Relaxed structures: Ta2NbPC2

In Ta2NbPC2, a fraction x of the P atoms was replaced by As. Every composition used one cell of 12 atoms with 2 of these sites, and the atoms and the lattice relaxed.

Ta2NbPC2 (Pm), relaxed in r2SCAN (VASP):
{"group": "Pm", "cell": {"a": 5.532, "b": 3.035, "c": 5.64, "beta": 118.04}, "sites": [["C", "1a", 0.3907, 0, 0.4048], ["C", "1a", 0.9775, 0, 0.598], ["Nb", "1b", 0.2843, 0.5, 0.6267], ["P", "1a", 0.6219, 0, 0.9931], ["Ta", "1a", 0.0645, 0, 0.0067], ["Ta", "1b", 0.6611, 0.5, 0.3707]]}

Ta2NbPC2 (Pm), relaxed in WC (SIESTA):
{"group": "Pm", "cell": {"a": 5.521, "b": 3.015, "c": 5.613, "beta": 118.2}, "sites": [["C", "1a", 0.3912, 0, 0.4063], ["C", "1a", 0.9764, 0, 0.5956], ["Nb", "1b", 0.2819, 0.5, 0.6253], ["P", "1a", 0.624, 0, 0.9937], ["Ta", "1a", 0.0659, 0, 0.006], ["Ta", "1b", 0.6605, 0.5, 0.373]]}

Ta4Nb2AsPC4 (Cm), relaxed in PBEsol (GPAW):
{"group": "Cm", "cell": {"a": 11.287, "b": 5.944, "c": 5.74, "beta": 120.06}, "sites": [["As", "2a", 0.3351, 0, 0.0032], ["C", "2a", 0.1878, 0, 0.3982], ["C", "2a", 0.1947, 0.5, 0.4189], ["C", "2a", 0.4872, 0, 0.5798], ["C", "2a", 0.4904, 0.5, 0.601], ["Nb", "4b", 0.3267, 0.2498, 0.385], ["P", "2a", 0.3041, 0.5, 0.0032], ["Ta", "2a", 0.0224, 0, 0.9966], ["Ta", "2a", 0.054, 0.5, 0.9972], ["Ta", "4b", 0.1354, 0.2498, 0.6159]]}

Ta4Nb2AsPC4 (Cm), relaxed in WC (SIESTA):
{"group": "Cm", "cell": {"a": 11.294, "b": 5.961, "c": 5.755, "beta": 119.92}, "sites": [["As", "2a", 0.3343, 0, 0.002], ["C", "2a", 0.1867, 0, 0.3964], ["C", "2a", 0.1936, 0.5, 0.4167], ["C", "2a", 0.4884, 0, 0.5831], ["C", "2a", 0.4915, 0.5, 0.6033], ["Nb", "4b", 0.3271, 0.25, 0.3849], ["P", "2a", 0.3043, 0.5, 0.0024], ["Ta", "2a", 0.0222, 0, 0.9969], ["Ta", "2a", 0.0531, 0.5, 0.9974], ["Ta", "4b", 0.1358, 0.25, 0.616]]}

Ta2NbAsC2 (Pm), relaxed in r2SCAN (VASP):
{"group": "Pm", "cell": {"a": 5.703, "b": 2.98, "c": 5.834, "beta": 118.92}, "sites": [["As", "1a", 0.6387, 0, 0.9986], ["C", "1a", 0.3828, 0, 0.4034], ["C", "1a", 0.9744, 0, 0.5963], ["Nb", "1b", 0.2644, 0.5, 0.6092], ["Ta", "1a", 0.0834, 0, 0.0019], ["Ta", "1b", 0.6564, 0.5, 0.3907]]}

Ta2NbAsC2 (Pm), relaxed in PBEsol (GPAW):
{"group": "Pm", "cell": {"a": 5.721, "b": 2.959, "c": 5.762, "beta": 119.54}, "sites": [["As", "1a", 0.6421, 0, 0.9985], ["C", "1a", 0.3854, 0, 0.4103], ["C", "1a", 0.973, 0, 0.5898], ["Nb", "1b", 0.2588, 0.5, 0.6057], ["Ta", "1a", 0.0871, 0, 0.0013], ["Ta", "1b", 0.6537, 0.5, 0.3945]]}

Ta2NbAsC2 (Pm), relaxed in WC (SIESTA):
{"group": "Pm", "cell": {"a": 5.728, "b": 2.967, "c": 5.782, "beta": 119.38}, "sites": [["As", "1a", 0.6426, 0, 0.9987], ["C", "1a", 0.3852, 0, 0.4076], ["C", "1a", 0.9721, 0, 0.592], ["Nb", "1b", 0.2587, 0.5, 0.6052], ["Ta", "1a", 0.0869, 0, 0.0017], ["Ta", "1b", 0.6545, 0.5, 0.3949]]}
